Relaxed structures: Pt3Ag

In Pt3Ag, one Ag atom in 8 was replaced by Ti, Fe or Sn. All runs used one cell of 32 atoms, in which the atoms and the lattice relaxed.

Ti substituting for Ag in Pt3Ag (Pm-3m), 1 in 8, relaxed in r2SCAN:
{"group": "Pm-3m", "cell": {"a": 7.924}, "sites": [["Ag", "1b", 0.5, 0.5, 0.5], ["Ag", "3c", 0, 0.5, 0.5], ["Ag", "3d", 0, 0, 0.5], ["Pt", "12i", 0, 0.2459, 0.2459], ["Pt", "12j", 0.2494, 0.2494, 0.5], ["Ti", "1a", 0, 0, 0]]}

Ti substituting for Ag in Pt3Ag (Pm-3m), 1 in 8, relaxed in PBEsol:
{"group": "Pm-3m", "cell": {"a": 7.867}, "sites": [["Ag", "1b", 0.5, 0.5, 0.5], ["Ag", "3c", 0, 0.5, 0.5], ["Ag", "3d", 0, 0, 0.5], ["Pt", "12i", 0, 0.2463, 0.2463], ["Pt", "12j", 0.2494, 0.2494, 0.5], ["Ti", "1a", 0, 0, 0]]}

Ti substituting for Ag in Pt3Ag (Pm-3m), 1 in 8, relaxed in HSE06:
{"group": "Pm-3m", "cell": {"a": 7.908}, "sites": [["Ag", "1b", 0.5, 0.5, 0.5], ["Ag", "3c", 0, 0.5, 0.5], ["Ag", "3d", 0, 0, 0.5], ["Pt", "12i", 0, 0.2455, 0.2455], ["Pt", "12j", 0.2494, 0.2494, 0.5], ["Ti", "1a", 0, 0, 0]]}

Fe substituting for Ag in Pt3Ag (Pm-3m), 1 in 8, spin-polarized, relaxed in r2SCAN:
{"group": "Pm-3m", "cell": {"a": 7.915}, "sites": [["Ag", "1b", 0.5, 0.5, 0.5], ["Ag", "3c", 0, 0.5, 0.5], ["Ag", "3d", 0, 0, 0.5], ["Fe", "1a", 0, 0, 0], ["Pt", "12i", 0, 0.2459, 0.2459], ["Pt", "12j", 0.2494, 0.2494, 0.5]]}

Fe substituting for Ag in Pt3Ag (Pm-3m), 1 in 8, spin-polarized, relaxed in PBEsol:
{"group": "Pm-3m", "cell": {"a": 7.857}, "sites": [["Ag", "1b", 0.5, 0.5, 0.5], ["Ag", "3c", 0, 0.5, 0.5], ["Ag", "3d", 0, 0, 0.5], ["Fe", "1a", 0, 0, 0], ["Pt", "12i", 0, 0.2459, 0.2459], ["Pt", "12j", 0.2493, 0.2493, 0.5]]}

Fe substituting for Ag in Pt3Ag (Pm-3m), 1 in 8, spin-polarized, relaxed in HSE06 (doubtful):
{"group": "Pm-3m", "cell": {"a": 7.907}, "sites": [["Ag", "1b", 0.5, 0.5, 0.5], ["Ag", "3c", 0, 0.5, 0.5], ["Ag", "3d", 0, 0, 0.5], ["Fe", "1a", 0, 0, 0], ["Pt", "12i", 0, 0.2458, 0.2458], ["Pt", "12j", 0.2493, 0.2493, 0.5]]}

Sn substituting for Ag in Pt3Ag (Pm-3m), 1 in 8, relaxed in r2SCAN:
{"group": "Pm-3m", "cell": {"a": 7.948}, "sites": [["Ag", "1b", 0.5, 0.5, 0.5], ["Ag", "3c", 0, 0.5, 0.5], ["Ag", "3d", 0, 0, 0.5], ["Pt", "12i", 0, 0.2501, 0.2501], ["Pt", "12j", 0.2504, 0.2504, 0.5], ["Sn", "1a", 0, 0, 0]]}

Sn substituting for Ag in Pt3Ag (Pm-3m), 1 in 8, relaxed in PBEsol:
{"group": "Pm-3m", "cell": {"a": 7.894}, "sites": [["Ag", "1b", 0.5, 0.5, 0.5], ["Ag", "3c", 0, 0.5, 0.5], ["Ag", "3d", 0, 0, 0.5], ["Pt", "12i", 0, 0.2505, 0.2505], ["Pt", "12j", 0.2504, 0.2504, 0.5], ["Sn", "1a", 0, 0, 0]]}

Sn substituting for Ag in Pt3Ag (Pm-3m), 1 in 8, relaxed in HSE06:
{"group": "Pm-3m", "cell": {"a": 7.932}, "sites": [["Ag", "1b", 0.5, 0.5, 0.5], ["Ag", "3c", 0, 0.5, 0.5], ["Ag", "3d", 0, 0, 0.5], ["Pt", "12i", 0, 0.2498, 0.2498], ["Pt", "12j", 0.2505, 0.2505, 0.5], ["Sn", "1a", 0, 0, 0]]}
